Relaxed structures: Li2TaNbO6

One point defect at a time was put into Li2TaNbO6: O vacancy (site 2 of 2); Nb vacancy; Ta vacancy. The perfect cell has 40 atoms. Its lattice was held, and the atoms relaxed.

A neutral O vacancy (site 2 of 2) in Li2TaNbO6 (R3), 40-atom cell, relaxed in PBE (VASP):
39
Lattice="-5.1886 2.9957 -4.6532 0 5.9913 4.6532 5.1886 2.9957 -4.6532" pbc="T T T"
Nb 0.018 5.998 -9.275
Ta -2.58 4.498 -6.968
O 0.951 4.28 -6.037
O -1.932 6.025 -6.029
O 1.007 7.664 -6.024
Li -0.005 5.991 -5.397
Nb -0.015 2.993 -4.641
Nb 2.58 7.5 -4.633
O 1.666 2.724 -3.741
O -3.526 2.79 -3.702
O -0.613 4.511 -3.678
O 4.548 4.542 -3.701
O -3.583 6.126 -3.672
O 1.53 6.217 -3.736
O 1.972 9.047 -3.703
O -0.984 10.675 -3.685
Li -2.598 4.495 -2.982
Li 2.564 4.468 -3.036
Li 0.063 9.093 -2.923
Ta -2.574 1.502 -2.314
Ta -0.038 5.995 -2.33
Ta 5.15 5.99 -2.285
O 1.068 4.635 -1.462
O 0.616 7.549 -1.453
O 0.949 1.288 -1.377
O -1.949 3.057 -1.384
O -1.678 5.809 -1.406
O -4.552 7.545 -1.382
O -1.563 9.139 -1.38
O 3.617 9.167 -1.37
O 3.545 5.788 -1.321
Li -2.607 7.5 -0.754
Li -0.051 2.958 -0.728
Li 2.591 7.504 -0.708
Nb 2.463 4.448 -0.012
O -0.942 4.264 0.947
O 2.014 5.984 0.991
O -1.001 7.658 0.955
Li 0.012 5.979 1.699
